Relaxed structures: Ca2SrBr6

In Ca2SrBr6, every Br atom was replaced by Cl or I. Each began in the structure of Ca2SrBr6, and the atoms and the lattice relaxed within its symmetry.

Ca2SrBr6 (P-62m), relaxed in HSE06 (our DFT code):
{"group": "P-62m", "cell": {"a": 7.914, "c": 4.765}, "sites": [["Br", "3f", 0, 0.2663, 0], ["Br", "3g", 0, 0.5944, 0.5], ["Ca", "2c", "1/3", "2/3", 0], ["Sr", "1b", 0, 0, 0.5]]}

Ca2SrBr6 (P-62m), relaxed in vdW-DF2 (VASP):
{"group": "P-62m", "cell": {"a": 8.066, "c": 4.873}, "sites": [["Br", "3f", 0, 0.268, 0], ["Br", "3g", 0, 0.5949, 0.5], ["Ca", "2c", "1/3", "2/3", 0], ["Sr", "1b", 0, 0, 0.5]]}

Ca2SrBr6 (P-62m), relaxed in WC (GPAW):
{"group": "P-62m", "cell": {"a": 7.822, "c": 4.645}, "sites": [["Br", "3f", 0, 0.2648, 0], ["Br", "3g", 0, 0.593, 0.5], ["Ca", "2c", "1/3", "2/3", 0], ["Sr", "1b", 0, 0, 0.5]]}

Ca2SrBr6 (P-62m), relaxed in r2SCAN+SOC (our DFT code):
{"group": "P-62m", "cell": {"a": 7.913, "c": 4.738}, "sites": [["Br", "3f", 0, 0.2658, 0], ["Br", "3g", 0, 0.5936, 0.5], ["Ca", "2c", "1/3", "2/3", 0], ["Sr", "1b", 0, 0, 0.5]]}

Ca2SrCl6 (P-62m), unstable to distortion according to a learned potential, relaxed in PBEsol (our DFT code):
{"group": "P-62m", "cell": {"a": 7.37, "c": 4.388}, "sites": [["Ca", "2c", "1/3", "2/3", 0], ["Cl", "3f", 0, 0.2657, 0], ["Cl", "3g", 0, 0.5913, 0.5], ["Sr", "1b", 0, 0, 0.5]]}

Ca2SrCl6 (P-62m), unstable to distortion according to a learned potential, relaxed in r2SCAN (our DFT code):
{"group": "P-62m", "cell": {"a": 7.456, "c": 4.455}, "sites": [["Ca", "2c", "1/3", "2/3", 0], ["Cl", "3f", 0, 0.2663, 0], ["Cl", "3g", 0, 0.5915, 0.5], ["Sr", "1b", 0, 0, 0.5]]}

Ca2SrCl6 (P-62m), unstable to distortion according to a learned potential, relaxed in vdW-DF2 (VASP):
{"group": "P-62m", "cell": {"a": 7.573, "c": 4.54}, "sites": [["Ca", "2c", "1/3", "2/3", 0], ["Cl", "3f", 0, 0.2679, 0], ["Cl", "3g", 0, 0.5921, 0.5], ["Sr", "1b", 0, 0, 0.5]]}

Ca2SrCl6 (P-62m), unstable to distortion according to a learned potential, relaxed in r2SCAN+SOC (our DFT code):
{"group": "P-62m", "cell": {"a": 7.456, "c": 4.455}, "sites": [["Ca", "2c", "1/3", "2/3", 0], ["Cl", "3f", 0, 0.2663, 0], ["Cl", "3g", 0, 0.5915, 0.5], ["Sr", "1b", 0, 0, 0.5]]}

Ca2SrI6 (P-62m), unstable to distortion according to a learned potential, relaxed in PBEsol (our DFT code):
{"group": "P-62m", "cell": {"a": 8.47, "c": 5.009}, "sites": [["Ca", "2c", "1/3", "2/3", 0], ["I", "3f", 0, 0.2637, 0], ["I", "3g", 0, 0.595, 0.5], ["Sr", "1b", 0, 0, 0.5]]}

Ca2SrI6 (P-62m), unstable to distortion according to a learned potential, relaxed in r2SCAN (our DFT code):
{"group": "P-62m", "cell": {"a": 8.592, "c": 5.182}, "sites": [["Ca", "2c", "1/3", "2/3", 0], ["I", "3f", 0, 0.2654, 0], ["I", "3g", 0, 0.5961, 0.5], ["Sr", "1b", 0, 0, 0.5]]}

Ca2SrI6 (P-62m), unstable to distortion according to a learned potential, relaxed in vdW-DF2 (VASP):
{"group": "P-62m", "cell": {"a": 8.745, "c": 5.391}, "sites": [["Ca", "2c", "1/3", "2/3", 0], ["I", "3f", 0, 0.2687, 0], ["I", "3g", 0, 0.5986, 0.5], ["Sr", "1b", 0, 0, 0.5]]}

Ca2SrI6 (P-62m), unstable to distortion according to a learned potential, relaxed in WC (GPAW):
{"group": "P-62m", "cell": {"a": 8.48, "c": 5.017}, "sites": [["Ca", "2c", "1/3", "2/3", 0], ["I", "3f", 0, 0.2637, 0], ["I", "3g", 0, 0.595, 0.5], ["Sr", "1b", 0, 0, 0.5]]}

Ca2SrI6 (P-62m), unstable to distortion according to a learned potential, relaxed in r2SCAN+SOC (our DFT code):
{"group": "P-62m", "cell": {"a": 8.595, "c": 5.181}, "sites": [["Ca", "2c", "1/3", "2/3", 0], ["I", "3f", 0, 0.2654, 0], ["I", "3g", 0, 0.5961, 0.5], ["Sr", "1b", 0, 0, 0.5]]}

Ca2SrCl6 (P-62m), held on the lattice of Ca2SrBr6, relaxed in HSE06 (our DFT code):
{"group": "P-62m", "cell": {"a": 7.916, "c": 4.763}, "sites": [["Ca", "2c", "1/3", "2/3", 0], ["Cl", "3f", 0, 0.2805, 0], ["Cl", "3g", 0, 0.6084, 0.5], ["Sr", "1b", 0, 0, 0.5]]}

Ca2SrCl6 (P-62m), held on the lattice of Ca2SrBr6, relaxed in PBEsol (our DFT code):
{"group": "P-62m", "cell": {"a": 7.815, "c": 4.641}, "sites": [["Ca", "2c", "1/3", "2/3", 0], ["Cl", "3f", 0, 0.2753, 0], ["Cl", "3g", 0, 0.6031, 0.5], ["Sr", "1b", 0, 0, 0.5]]}

Ca2SrCl6 (P-62m), held on the lattice of Ca2SrBr6, relaxed in r2SCAN (our DFT code):
{"group": "P-62m", "cell": {"a": 7.912, "c": 4.738}, "sites": [["Ca", "2c", "1/3", "2/3", 0], ["Cl", "3f", 0, 0.2768, 0], ["Cl", "3g", 0, 0.6043, 0.5], ["Sr", "1b", 0, 0, 0.5]]}

Ca2SrCl6 (P-62m), held on the lattice of Ca2SrBr6, relaxed in vdW-DF2 (VASP):
{"group": "P-62m", "cell": {"a": 8.067, "c": 4.872}, "sites": [["Ca", "2c", "1/3", "2/3", 0], ["Cl", "3f", 0, 0.2818, 0], ["Cl", "3g", 0, 0.6087, 0.5], ["Sr", "1b", 0, 0, 0.5]]}

Ca2SrCl6 (P-62m), held on the lattice of Ca2SrBr6, relaxed in r2SCAN+SOC (our DFT code):
{"group": "P-62m", "cell": {"a": 7.912, "c": 4.739}, "sites": [["Ca", "2c", "1/3", "2/3", 0], ["Cl", "3f", 0, 0.2768, 0], ["Cl", "3g", 0, 0.6043, 0.5], ["Sr", "1b", 0, 0, 0.5]]}
